Relaxed structures: AgHg2AlTe4

Hydrostatic pressure was applied to AgHg2AlTe4. The atoms and the lattice relaxed at each pressure.

AgHg2AlTe4 (I-42m), relaxed in OFR2 (VASP):
{"group": "I-42m", "cell": {"a": 6.406, "c": 12.57}, "sites": [["Ag", "2a", 0, 0, 0], ["Al", "2b", 0, 0, 0.5], ["Hg", "4d", 0, 0.5, 0.25], ["Te", "8i", 0.2413, 0.2413, 0.6163]]}

AgHg2AlTe4 (I-42m), relaxed in r2SCAN0 (our DFT code):
{"group": "I-42m", "cell": {"a": 6.447, "c": 12.515}, "sites": [["Ag", "2a", 0, 0, 0], ["Al", "2b", 0, 0, 0.5], ["Hg", "4d", 0, 0.5, 0.25], ["Te", "8i", 0.2381, 0.2381, 0.6176]]}

AgHg2AlTe4 (I-42m), at 1.5 GPa, relaxed in HSE06 (our DFT code):
{"group": "I-42m", "cell": {"a": 6.407, "c": 12.46}, "sites": [["Ag", "2a", 0, 0, 0], ["Al", "2b", 0, 0, 0.5], ["Hg", "4d", 0, 0.5, 0.25], ["Te", "8i", 0.2391, 0.2391, 0.6171]]}

AgHg2AlTe4 (I-42m), at 1.5 GPa, relaxed in PBEsol (our DFT code):
{"group": "I-42m", "cell": {"a": 6.33, "c": 12.436}, "sites": [["Ag", "2a", 0, 0, 0], ["Al", "2b", 0, 0, 0.5], ["Hg", "4d", 0, 0.5, 0.25], ["Te", "8i", 0.2428, 0.2428, 0.6167]]}

AgHg2AlTe4 (I-42m), at 1.5 GPa, relaxed in r2SCAN (our DFT code):
{"group": "I-42m", "cell": {"a": 6.406, "c": 12.478}, "sites": [["Ag", "2a", 0, 0, 0], ["Al", "2b", 0, 0, 0.5], ["Hg", "4d", 0, 0.5, 0.25], ["Te", "8i", 0.24, 0.24, 0.6166]]}

AgHg2AlTe4 (I-42m), at 1.5 GPa, relaxed in r2SCAN+rVV10 (our DFT code):
{"group": "I-42m", "cell": {"a": 6.372, "c": 12.401}, "sites": [["Ag", "2a", 0, 0, 0], ["Al", "2b", 0, 0, 0.5], ["Hg", "4d", 0, 0.5, 0.25], ["Te", "8i", 0.2407, 0.2407, 0.6167]]}

AgHg2AlTe4 (I-42m), at 1.5 GPa, relaxed in OFR2 (VASP):
{"group": "I-42m", "cell": {"a": 6.345, "c": 12.428}, "sites": [["Ag", "2a", 0, 0, 0], ["Al", "2b", 0, 0, 0.5], ["Hg", "4d", 0, 0.5, 0.25], ["Te", "8i", 0.2417, 0.2417, 0.6164]]}

AgHg2AlTe4 (I-42m), at 1.5 GPa, relaxed in r2SCAN0 (our DFT code):
{"group": "I-42m", "cell": {"a": 6.385, "c": 12.381}, "sites": [["Ag", "2a", 0, 0, 0], ["Al", "2b", 0, 0, 0.5], ["Hg", "4d", 0, 0.5, 0.25], ["Te", "8i", 0.2388, 0.2388, 0.6175]]}

AgHg2AlTe4 (I-42m), at 3 GPa, relaxed in HSE06 (our DFT code):
{"group": "I-42m", "cell": {"a": 6.351, "c": 12.33}, "sites": [["Ag", "2a", 0, 0, 0], ["Al", "2b", 0, 0, 0.5], ["Hg", "4d", 0, 0.5, 0.25], ["Te", "8i", 0.2397, 0.2397, 0.617]]}

AgHg2AlTe4 (I-42m), at 3 GPa, relaxed in PBEsol (our DFT code):
{"group": "I-42m", "cell": {"a": 6.279, "c": 12.309}, "sites": [["Ag", "2a", 0, 0, 0], ["Al", "2b", 0, 0, 0.5], ["Hg", "4d", 0, 0.5, 0.25], ["Te", "8i", 0.243, 0.243, 0.6167]]}

AgHg2AlTe4 (I-42m), at 3 GPa, relaxed in r2SCAN (our DFT code):
{"group": "I-42m", "cell": {"a": 6.351, "c": 12.345}, "sites": [["Ag", "2a", 0, 0, 0], ["Al", "2b", 0, 0, 0.5], ["Hg", "4d", 0, 0.5, 0.25], ["Te", "8i", 0.2405, 0.2405, 0.6165]]}

AgHg2AlTe4 (I-42m), at 3 GPa, relaxed in r2SCAN+rVV10 (our DFT code):
{"group": "I-42m", "cell": {"a": 6.322, "c": 12.27}, "sites": [["Ag", "2a", 0, 0, 0], ["Al", "2b", 0, 0, 0.5], ["Hg", "4d", 0, 0.5, 0.25], ["Te", "8i", 0.241, 0.241, 0.6166]]}

AgHg2AlTe4 (I-42m), at 3 GPa, relaxed in OFR2 (VASP):
{"group": "I-42m", "cell": {"a": 6.295, "c": 12.297}, "sites": [["Ag", "2a", 0, 0, 0], ["Al", "2b", 0, 0, 0.5], ["Hg", "4d", 0, 0.5, 0.25], ["Te", "8i", 0.242, 0.242, 0.6163]]}

AgHg2AlTe4 (I-42m), at 3 GPa, relaxed in r2SCAN0 (our DFT code):
{"group": "I-42m", "cell": {"a": 6.333, "c": 12.257}, "sites": [["Ag", "2a", 0, 0, 0], ["Al", "2b", 0, 0, 0.5], ["Hg", "4d", 0, 0.5, 0.25], ["Te", "8i", 0.2394, 0.2394, 0.6174]]}

AgHg2AlTe4 (I-42m), at 6 GPa, relaxed in HSE06 (our DFT code):
{"group": "I-42m", "cell": {"a": 6.263, "c": 12.094}, "sites": [["Ag", "2a", 0, 0, 0], ["Al", "2b", 0, 0, 0.5], ["Hg", "4d", 0, 0.5, 0.25], ["Te", "8i", 0.2404, 0.2404, 0.6169]]}

AgHg2AlTe4 (I-42m), at 6 GPa, relaxed in PBEsol (our DFT code):
{"group": "I-42m", "cell": {"a": 6.199, "c": 12.073}, "sites": [["Ag", "2a", 0, 0, 0], ["Al", "2b", 0, 0, 0.5], ["Hg", "4d", 0, 0.5, 0.25], ["Te", "8i", 0.2433, 0.2433, 0.6166]]}

AgHg2AlTe4 (I-42m), at 6 GPa, relaxed in r2SCAN (our DFT code):
{"group": "I-42m", "cell": {"a": 6.267, "c": 12.099}, "sites": [["Ag", "2a", 0, 0, 0], ["Al", "2b", 0, 0, 0.5], ["Hg", "4d", 0, 0.5, 0.25], ["Te", "8i", 0.2411, 0.2411, 0.6164]]}

AgHg2AlTe4 (I-42m), at 6 GPa, relaxed in r2SCAN+rVV10 (our DFT code):
{"group": "I-42m", "cell": {"a": 6.247, "c": 12.017}, "sites": [["Ag", "2a", 0, 0, 0], ["Al", "2b", 0, 0, 0.5], ["Hg", "4d", 0, 0.5, 0.25], ["Te", "8i", 0.2415, 0.2415, 0.6165]]}

AgHg2AlTe4 (I-42m), at 6 GPa, relaxed in OFR2 (VASP):
{"group": "I-42m", "cell": {"a": 6.217, "c": 12.046}, "sites": [["Ag", "2a", 0, 0, 0], ["Al", "2b", 0, 0, 0.5], ["Hg", "4d", 0, 0.5, 0.25], ["Te", "8i", 0.2424, 0.2424, 0.6162]]}

AgHg2AlTe4 (I-42m), at 6 GPa, relaxed in r2SCAN0 (our DFT code):
{"group": "I-42m", "cell": {"a": 6.25, "c": 12.032}, "sites": [["Ag", "2a", 0, 0, 0], ["Al", "2b", 0, 0, 0.5], ["Hg", "4d", 0, 0.5, 0.25], ["Te", "8i", 0.2401, 0.2401, 0.6172]]}
